Relaxed structures: TiAl

A uniaxial stress strained TiAl along [110]. Positive strain is tensile. The atoms and the rest of the lattice relaxed, so that the only stress is the imposed one.

TiAl (P4/mmm), relaxed in RPBE (VASP):
{"group": "P4/mmm", "cell": {"a": 2.842, "c": 4.107}, "sites": [["Al", "1a", 0, 0, 0], ["Ti", "1d", 0.5, 0.5, 0.5]]}

TiAl (P4/mmm), -1% uniaxial strain along [110], relaxed in PBEsol (our DFT code):
{"group": "Cmmm", "cell": {"a": 3.912, "b": 3.966, "c": 4.055}, "sites": [["Al", "2a", 0, 0, 0], ["Ti", "2c", 0, 0.5, 0.5]]}

TiAl (P4/mmm), -1% uniaxial strain along [110], relaxed in RPBE (VASP):
{"group": "Cmmm", "cell": {"a": 3.979, "b": 4.032, "c": 4.121}, "sites": [["Al", "2a", 0, 0, 0], ["Ti", "2c", 0, 0.5, 0.5]]}

TiAl (P4/mmm), -1% uniaxial strain along [110], relaxed in r2SCAN (our DFT code):
{"group": "Cmmm", "cell": {"a": 3.934, "b": 3.986, "c": 4.08}, "sites": [["Al", "2a", 0, 0, 0], ["Ti", "2c", 0, 0.5, 0.5]]}

TiAl (P4/mmm), -1% uniaxial strain along [110], relaxed in LDA (SIESTA):
{"group": "Cmmm", "cell": {"a": 3.872, "b": 3.927, "c": 4.035}, "sites": [["Al", "2a", 0, 0, 0], ["Ti", "2c", 0, 0.5, 0.5]]}

TiAl (P4/mmm), +1% uniaxial strain along [110], relaxed in PBEsol (our DFT code):
{"group": "Cmmm", "cell": {"a": 3.937, "b": 3.991, "c": 4.029}, "sites": [["Al", "2a", 0, 0, 0], ["Ti", "2c", 0, 0.5, 0.5]]}

TiAl (P4/mmm), +1% uniaxial strain along [110], relaxed in RPBE (VASP):
{"group": "Cmmm", "cell": {"a": 4.006, "b": 4.059, "c": 4.095}, "sites": [["Al", "2a", 0, 0, 0], ["Ti", "2c", 0, 0.5, 0.5]]}

TiAl (P4/mmm), +1% uniaxial strain along [110], relaxed in r2SCAN (our DFT code):
{"group": "Cmmm", "cell": {"a": 3.962, "b": 4.014, "c": 4.054}, "sites": [["Al", "2a", 0, 0, 0], ["Ti", "2c", 0, 0.5, 0.5]]}

TiAl (P4/mmm), +1% uniaxial strain along [110], relaxed in LDA (SIESTA):
{"group": "Cmmm", "cell": {"a": 3.894, "b": 3.95, "c": 4.01}, "sites": [["Al", "2a", 0, 0, 0], ["Ti", "2c", 0, 0.5, 0.5]]}

TiAl (P4/mmm), +2% uniaxial strain along [110], relaxed in PBEsol (our DFT code):
{"group": "Cmmm", "cell": {"a": 3.922, "b": 4.031, "c": 4.02}, "sites": [["Al", "2a", 0, 0, 0], ["Ti", "2c", 0, 0.5, 0.5]]}

TiAl (P4/mmm), +2% uniaxial strain along [110], relaxed in RPBE (VASP):
{"group": "Cmmm", "cell": {"a": 3.993, "b": 4.1, "c": 4.085}, "sites": [["Al", "2a", 0, 0, 0], ["Ti", "2c", 0, 0.5, 0.5]]}

TiAl (P4/mmm), +2% uniaxial strain along [110], relaxed in r2SCAN (our DFT code):
{"group": "Cmmm", "cell": {"a": 3.95, "b": 4.054, "c": 4.042}, "sites": [["Al", "2a", 0, 0, 0], ["Ti", "2c", 0, 0.5, 0.5]]}

TiAl (P4/mmm), +2% uniaxial strain along [110], relaxed in LDA (SIESTA):
{"group": "Cmmm", "cell": {"a": 3.873, "b": 3.99, "c": 4.005}, "sites": [["Al", "2a", 0, 0, 0], ["Ti", "2c", 0, 0.5, 0.5]]}

TiAl (P4/mmm), +2% uniaxial strain along [110], other dimensions held, relaxed in PBEsol (our DFT code):
{"group": "Cmmm", "cell": {"a": 3.952, "b": 4.031, "c": 4.041}, "sites": [["Al", "2a", 0, 0, 0], ["Ti", "2c", 0, 0.5, 0.5]]}

TiAl (P4/mmm), +2% uniaxial strain along [110], other dimensions held, relaxed in RPBE (VASP):
{"group": "Cmmm", "cell": {"a": 4.019, "b": 4.1, "c": 4.107}, "sites": [["Al", "2a", 0, 0, 0], ["Ti", "2c", 0, 0.5, 0.5]]}

TiAl (P4/mmm), +2% uniaxial strain along [110], other dimensions held, relaxed in r2SCAN (our DFT code):
{"group": "Cmmm", "cell": {"a": 3.974, "b": 4.054, "c": 4.066}, "sites": [["Al", "2a", 0, 0, 0], ["Ti", "2c", 0, 0.5, 0.5]]}

TiAl (P4/mmm), +2% uniaxial strain along [110], other dimensions held, relaxed in LDA (SIESTA):
{"group": "Cmmm", "cell": {"a": 3.911, "b": 3.99, "c": 4.021}, "sites": [["Al", "2a", 0, 0, 0], ["Ti", "2c", 0, 0.5, 0.5]]}
